Computed properties of Ag5In (P4/mmm)

This crystal was modelled from Au5In (P4/mmm) by replacing Au by Ag.

How was it computed?
Our DFT code relaxed the cell in r2SCAN, with our DFT code's soft PAW datasets, plane waves to 500 eV, Gaussian smearing of 0.1 eV. A copy was also relaxed with the hybrid HSE06 (our DFT code).

Computing times, on virtual CPUs of a shared AMD EPYC server
Method | k-points | One run
r2SCAN (our DFT code) | 10×10×4 | 43 s on 1 CPU
r2SCAN+SOC (our DFT code) | 10×10×4 | 50 s on 2 CPUs
OFR2 (VASP) | 10×10×4 | not given
HSE06 (our DFT code) | 8×8×3 | 36 s on 4 CPUs
One run is the wall time to compute the 6-atom cell from scratch, at fixed geometry with those k-points, plus any analysis of its bands, orbitals and charges, which differs between methods.

A machine-learned potential finds that this structure, once disturbed, distorts and gains at least 23 meV per atom. The plasma energy is the unscreened one, from the bands' slopes on the Fermi surface, which was sampled on a fine grid of its own, and not on the k-mesh. It is not the plasmon's energy, which is shifted by transitions between bands. Among metals that have been measured, Drude fits to optical data mostly come within 10% of such values for simple and noble metals. They are up to about 40% lower for transition metals and their compounds, and lower still for strongly correlated ones. The mean over directions is a root mean square. The product ρλ of resistivity and mean free path follows from the Fermi surface alone, which was sampled on a fine grid of its own, and not on the k-mesh. It assumes one mean free path λ for all electrons, and gives neither ρ nor λ by itself. The smaller it is, the less resistivity a thin film's or wire's surfaces add. As a guide to real films it is rough: among metals that have been measured, fits to resistivity against thickness match it for some, and are larger for most, at times tenfold. The mean over directions is a harmonic one. HSE06 tends to make a metal's bands too wide and its moments too large, so a GGA is often nearer to measurement.

Where are the atoms?
data_Ag5In
_symmetry_space_group_name_H-M 'P4/mmm'
_symmetry_Int_Tables_number 123
_cell_length_a 3.438
_cell_length_b 3.438
_cell_length_c 9.264
_cell_angle_alpha 90
_cell_angle_beta 90
_cell_angle_gamma 90
loop_
_atom_site_label
_atom_site_fract_x
_atom_site_fract_y
_atom_site_fract_z
In1 0.5 0.5 0.5
Ag1 0 0 0
Ag2 0 0 0.3227
Ag3 0.5 0.5 0.161

What does the calculation predict?
Property | Method and value
Formation energy (eV/atom) | r2SCAN gives 0.014, HSE06 gives −0.007
Volume per atom (Å³) | r2SCAN gives 18.24, HSE06 gives 18.56
Drude plasma energy (mean over directions), in eV | r2SCAN gives 8.16
Resistivity times mean free path, ρλ (mean over directions), in 10⁻¹⁶ Ω m² | r2SCAN gives 10.0

It has no band gap in r2SCAN. It has none in HSE06 either.

What is known of its stability?
At 0 K, HSE06 finds no imaginary vibration at the zone centre, though the machine-learned potential PET-OMAD-S finds almost no stiffness against one strain.